Relaxed structures: GeSi7

One point defect at a time was put into GeSi7: Ge-on-Si antisite (site 2 of 5); Si vacancy (site 5 of 5); Si-on-Ge antisite. The perfect cell has 32 atoms. Its lattice was held, and the atoms relaxed.

GeSi7 (Pmma), relaxed in WC (GPAW):
{"group": "Pmma", "cell": {"a": 3.867, "b": 7.742, "c": 10.918}, "sites": [["Ge", "2e", 0.25, 0, 0.9333], ["Si", "2e", 0.25, 0, 0.4375], ["Si", "2f", 0.25, 0.5, 0.4386], ["Si", "2f", 0.25, 0.5, 0.9375], ["Si", "4k", 0.25, 0.2516, 0.3142], ["Si", "4k", 0.25, 0.2548, 0.8094]]}

A neutral Ge-on-Si antisite (site 2 of 5) in GeSi7 (Pmma), 32-atom cell, relaxed in r2SCAN (VASP):
32
Lattice="7.7308 0 0 0 -7.7378 0 -3.8654 0 -10.9206" pbc="T T T"
Si -0.966 -3.893 -10.259
Ge -0.966 -7.711 -10.218
Si 2.899 -3.87 -10.236
Ge 2.899 -0.001 -10.192
Si -0.966 -5.769 -8.843
Si 2.899 -5.771 -8.842
Ge -0.966 -1.968 -8.84
Si 2.899 -1.968 -8.841
Si 0.967 -5.792 -7.492
Si 4.831 -5.792 -7.492
Si 0.992 -1.945 -7.47
Si 4.806 -1.945 -7.47
Si 0.972 -7.734 -6.137
Si 4.827 -7.734 -6.137
Si 0.972 -3.872 -6.127
Si 4.826 -3.872 -6.127
Si 2.899 -7.732 -4.769
Si -0.966 -3.867 -4.793
Si 2.899 -3.875 -4.778
Si -0.966 -0.003 -4.782
Si -0.966 -5.792 -3.442
Si 2.899 -5.793 -3.418
Si -0.966 -1.946 -3.431
Si 2.899 -1.946 -3.428
Si 0.957 -5.77 -2.084
Si 4.841 -5.77 -2.084
Si 0.966 -1.968 -2.079
Si 4.832 -1.968 -2.079
Ge 0.959 -7.735 -0.733
Ge 4.839 -7.735 -0.733
Si 0.961 -3.873 -0.688
Si 4.837 -3.873 -0.688

A neutral Ge-on-Si antisite (site 2 of 5) in GeSi7 (Pmma), 32-atom cell, relaxed in PBEsol (Quantum ESPRESSO):
32
Lattice="7.7227 0 0 0 -7.7298 0 -3.8613 0 -10.901" pbc="T T T"
Ge -0.965 -7.703 -10.2
Si -0.965 -3.89 -10.242
Si 2.896 -3.865 -10.218
Ge 2.896 -0.001 -10.172
Si -0.965 -5.763 -8.827
Si 2.896 -5.763 -8.825
Ge -0.965 -1.968 -8.824
Si 2.896 -1.967 -8.824
Si 0.966 -5.785 -7.478
Si 4.826 -5.785 -7.478
Si 0.991 -1.943 -7.456
Si 4.801 -1.943 -7.456
Si 0.971 -7.725 -6.126
Si 4.821 -7.725 -6.126
Si 0.971 -3.868 -6.116
Si 4.821 -3.868 -6.116
Si 2.896 -7.724 -4.759
Si -0.965 -3.862 -4.785
Si 2.896 -3.871 -4.769
Si -0.965 -0.003 -4.774
Si -0.965 -5.786 -3.438
Si 2.896 -5.787 -3.411
Si -0.965 -1.944 -3.425
Si 2.896 -1.944 -3.423
Si 0.955 -5.764 -2.081
Si 4.837 -5.764 -2.081
Si 0.965 -1.967 -2.076
Si 4.827 -1.967 -2.076
Ge 0.958 -7.727 -0.732
Ge 4.834 -7.727 -0.732
Si 0.959 -3.869 -0.687
Si 4.833 -3.869 -0.687

A neutral Si vacancy (site 5 of 5) in GeSi7 (Pmma), 32-atom cell, relaxed in r2SCAN (VASP):
{"group": "Amm2", "cell": {"a": 7.738, "b": 7.731, "c": 21.841}, "sites": [["Ge", "2a", 0, 0, 0.0901], ["Ge", "2a", 0, 0, 0.5925], ["Ge", "4d", 0, 0.2457, 0.159], ["Si", "2a", 0, 0, 0.346], ["Si", "2a", 0, 0, 0.8439], ["Si", "2b", 0.5, 0, 0.0936], ["Si", "2b", 0.5, 0, 0.5946], ["Si", "2b", 0.5, 0, 0.8418], ["Si", "4c", 0.2498, 0, 0.7812], ["Si", "4c", 0.2551, 0, 0.2873], ["Si", "4c", 0.2552, 0, 0.5297], ["Si", "4c", 0.2577, 0, 0.0282], ["Si", "4d", 0, 0.2491, 0.9069], ["Si", "4e", 0.5, 0.2463, 0.4006], ["Si", "4e", 0.5, 0.2487, 0.1571], ["Si", "8f", 0.2559, 0.2447, 0.2223], ["Si", "8f", 0.2559, 0.248, 0.466]]}

A neutral Si vacancy (site 5 of 5) in GeSi7 (Pmma), 32-atom cell, relaxed in PBEsol (Quantum ESPRESSO):
{"group": "Amm2", "cell": {"a": 7.73, "b": 7.723, "c": 21.802}, "sites": [["Ge", "2a", 0, 0, 0.087], ["Ge", "2a", 0, 0, 0.5944], ["Ge", "4d", 0, 0.2404, 0.1606], ["Si", "2a", 0, 0, 0.3445], ["Si", "2a", 0, 0, 0.8439], ["Si", "2b", 0.5, 0, 0.0935], ["Si", "2b", 0.5, 0, 0.5951], ["Si", "2b", 0.5, 0, 0.8434], ["Si", "4c", 0.2508, 0, 0.7814], ["Si", "4c", 0.2548, 0, 0.5302], ["Si", "4c", 0.2618, 0, 0.0259], ["Si", "4c", 0.2724, 0, 0.2937], ["Si", "4d", 0, 0.2493, 0.407], ["Si", "4e", 0.5, 0.227, 0.3945], ["Si", "4e", 0.5, 0.2482, 0.1575], ["Si", "8f", 0.258, 0.2402, 0.2239], ["Si", "8f", 0.2596, 0.2446, 0.4642]]}

A neutral Si-on-Ge antisite in GeSi7 (Pmma), 32-atom cell, relaxed in r2SCAN (VASP):
32
Lattice="7.7308 0 0 0 -7.7378 0 -3.8654 0 -10.9206" pbc="T T T"
Si -0.966 -3.869 -10.24
Si 2.899 -3.869 -10.238
Si -0.966 0 -10.197
Ge 2.899 0 -10.193
Si -0.966 -5.796 -8.865
Si -0.966 -1.942 -8.865
Si 2.899 -5.77 -8.841
Si 2.899 -1.968 -8.841
Si 0.961 -5.796 -7.497
Si 4.837 -5.796 -7.497
Si 0.961 -1.942 -7.497
Si 4.837 -1.942 -7.497
Si 0.958 -3.869 -6.138
Si 4.84 -3.869 -6.138
Si 0.966 0 -6.143
Si 4.832 0 -6.143
Si -0.966 -3.869 -4.777
Si 2.899 -3.869 -4.799
Si -0.966 0 -4.778
Si 2.899 0 -4.779
Si -0.966 -5.799 -3.42
Si 2.899 -5.79 -3.433
Si -0.966 -1.939 -3.42
Si 2.899 -1.947 -3.433
Si 0.971 -5.775 -2.072
Si 4.827 -5.775 -2.072
Si 0.971 -1.963 -2.072
Si 4.827 -1.963 -2.072
Si 0.967 -3.869 -0.684
Si 4.831 -3.869 -0.684
Ge 0.994 0 -0.703
Ge 4.804 0 -0.703

A neutral Si-on-Ge antisite in GeSi7 (Pmma), 32-atom cell, relaxed in PBEsol (Quantum ESPRESSO):
32
Lattice="7.7227 0 0 0 -7.7298 0 -3.8613 0 -10.901" pbc="T T T"
Si -0.965 -3.865 -10.221
Si 2.896 -3.865 -10.22
Si -0.965 0 -10.179
Ge 2.896 0 -10.174
Si -0.965 -5.79 -8.848
Si 2.896 -5.763 -8.824
Si 2.896 -1.967 -8.824
Si -0.965 -1.94 -8.848
Si 0.959 -5.79 -7.483
Si 4.833 -5.79 -7.483
Si 0.959 -1.94 -7.483
Si 4.833 -1.94 -7.483
Si 0.955 -3.865 -6.127
Si 4.837 -3.865 -6.127
Si 0.965 0 -6.131
Si 4.827 0 -6.131
Si -0.965 -3.865 -4.766
Si 2.896 -3.865 -4.793
Si -0.965 0 -4.769
Si 2.896 0 -4.77
Si -0.965 -5.793 -3.414
Si 2.896 -5.783 -3.428
Si -0.965 -1.937 -3.414
Si 2.896 -1.947 -3.428
Si 0.971 -5.768 -2.069
Si 4.821 -5.768 -2.069
Si 0.971 -1.962 -2.069
Si 4.821 -1.962 -2.069
Si 0.966 -3.865 -0.682
Si 4.826 -3.865 -0.682
Ge 0.994 0 -0.703
Ge 4.798 0 -0.703

A neutral Si-on-Ge antisite in GeSi7 (Pmma), 32-atom cell, relaxed in WC (GPAW):
32
Lattice="7.7349 0 0 0 -7.7418 0 -3.8675 0 -10.9176" pbc="T T T"
Si -0.967 -3.871 -10.237
Si 2.901 -3.871 -10.235
Si -0.967 0 -10.189
Ge 2.901 0 -10.189
Si -0.967 -5.798 -8.861
Si -0.967 -1.944 -8.861
Si 2.901 -5.769 -8.834
Si 2.901 -1.973 -8.834
Si 0.961 -5.798 -7.493
Si 4.841 -5.798 -7.493
Si 0.961 -1.943 -7.493
Si 4.841 -1.943 -7.493
Si 0.956 -3.871 -6.136
Si 4.845 -3.871 -6.136
Si 0.967 0 -6.141
Si 4.834 0 -6.141
Si -0.967 -3.871 -4.774
Si 2.901 -3.871 -4.802
Si -0.967 0 -4.776
Si 2.901 0 -4.777
Si -0.967 -5.801 -3.42
Si 2.901 -5.791 -3.435
Si 2.901 -1.951 -3.435
Si -0.967 -1.941 -3.42
Si 0.972 -5.774 -2.075
Si 4.829 -5.774 -2.075
Si 0.972 -1.968 -2.075
Si 4.829 -1.968 -2.075
Si 0.967 -3.871 -0.683
Si 4.834 -3.871 -0.683
Ge 0.995 0 -0.705
Ge 4.806 0 -0.705
